Relaxed structures: ZnO

In ZnO, every Zn atom was replaced by Mg, Ni or Cd. Each began in the structure of ZnO, and the atoms and the lattice relaxed within its symmetry.

NiO (P42/mnm), held on the lattice of ZnO, spin-polarized, relaxed in PBEsol (VASP):
{"group": "P4_2/mnm", "cell": {"a": 5.528, "c": 3.249}, "sites": [["Ni", "4g", 0.1815, 0.1815, 0.5], ["O", "4f", 0.1794, 0.8206, 0.5]]}
